Monoclinic Cu2In3Bi2 from first principles

Cu2In3Bi2 was modelled from Cu2In3Sn2 (C2/m; itself made from In by substitution) by replacing Sn by Bi.

Method
r2SCAN: meta-GGA DFT (our DFT code), gave the structure
PBEsol: plane-wave DFT (our DFT code), relaxed for itself
PET-MAD-S 1.6: machine-learned potential, relaxed for itself

Computing times, on virtual CPUs of a shared AMD EPYC server
Method | k-points | One run
r2SCAN (our DFT code) | 11×11×5 | 3.2 min on 1 CPU
r2SCAN (VASP) | 11×11×5 | not given
PBEsol (our DFT code) | 11×11×5 | 2 min on 1 CPU
r2SCAN+SOC (our DFT code) | 11×11×5 | 3.2 min on 6 CPUs
HSE06 (our DFT code) | 9×9×4 | 84 s on 8 CPUs
HSE12 (our DFT code) | 9×9×4 | 92 s on 8 CPUs
PET-MAD-S 1.6 | n/a | under 1 s on 1 CPU
One run is the wall time to compute the 7-atom cell from scratch, at fixed geometry with those k-points, plus any analysis of its bands, orbitals and charges, which differs between methods.

A machine-learned potential finds that this structure, once disturbed, distorts and gains at least 21 meV per atom. The density of states is a broadened average over interpolated bands, and can be 20% or more from the value at the Fermi level itself.

Structure
data_Cu2In3Bi2
_symmetry_space_group_name_H-M 'C2/m'
_symmetry_Int_Tables_number 12
_cell_length_a 14.49
_cell_length_b 3.291
_cell_length_c 6.873
_cell_angle_alpha 90
_cell_angle_beta 91.52
_cell_angle_gamma 90
loop_
_atom_site_label
_atom_site_fract_x
_atom_site_fract_y
_atom_site_fract_z
Cu1 0.0311 0 0.3223
In1 0 0.5 0
In2 0.3838 0 0.3824
Bi1 0.6957 0 0.2085

Properties
Property | r2SCAN | PBEsol | PET-MAD-S 1.6
Formation energy (eV/atom) | 0.089 | 0.078 | 0.084
Volume per atom (Å³) | 23.40 | 22.67 | 23.32
Bulk modulus (GPa) | n/a | 63 | n/a
Density of states at E_F (states/eV per atom) | 0.34 | 0.35 | n/a
Shear modulus (GPa) | n/a | 20 | n/a
Debye temperature from elasticity (K) | n/a | 175 | n/a
Highest phonon at Γ (cm⁻¹) | n/a | 160 | 159

It has no band gap in r2SCAN. It has none in HSE06 or HSE12 either.

Stability
At 0 K, PBEsol finds a vibration that is very soft or unstable. In r2SCAN it is unstable against its elements.